Relaxed structures: MnSi2O5

In MnSi2O5, the spins of the Mn atoms were started parallel, alternating in sign from one plane of Mn to the next, or absent. Indices refer to the conventional cell of the ordered crystal (C2/c). The atoms, the lattice and the sizes of the moments relaxed in each state.

MnSi2O5 (C2/c), spins ferromagnetic, relaxed in PBEsol:
{"group": "C2/c", "cell": {"a": 6.47, "b": 8.092, "c": 6.636, "beta": 115.27}, "sites": [["Mn", "4e", 0, 0.3175, 0.25], ["O", "4e", 0, 0.065, 0.25], ["O", "8f", 0.0767, 0.2124, 0.5924], ["O", "8f", 0.1992, 0.4589, 0.8977], ["Si", "4a", 0, 0, 0], ["Si", "4e", 0, 0.3291, 0.75]]}

MnSi2O5 (C2/c), spins alternating (001) planes, relaxed in PBEsol:
{"group": "C2/c", "cell": {"a": 6.458, "b": 8.091, "c": 6.633, "beta": 115.19}, "sites": [["Mn", "4e", 0, 0.3176, 0.75], ["O", "4e", 0, 0.0652, 0.75], ["O", "8f", 0.0778, 0.2122, 0.0929], ["O", "8f", 0.199, 0.4586, 0.3986], ["Si", "4a", 0, 0, 0], ["Si", "4e", 0, 0.3289, 0.25]]}

MnSi2O5 (C2/c), no spin, relaxed in PBEsol:
{"group": "C2/c", "cell": {"a": 6.954, "b": 7.754, "c": 6.635, "beta": 121.39}, "sites": [["Mn", "4e", 0, 0.2932, 0.75], ["O", "4e", 0, 0.0583, 0.75], ["O", "8f", 0.0095, 0.2315, 0.457], ["O", "8f", 0.199, 0.4997, 0.8396], ["Si", "4a", 0, 0, 0], ["Si", "4e", 0, 0.3539, 0.25]]}
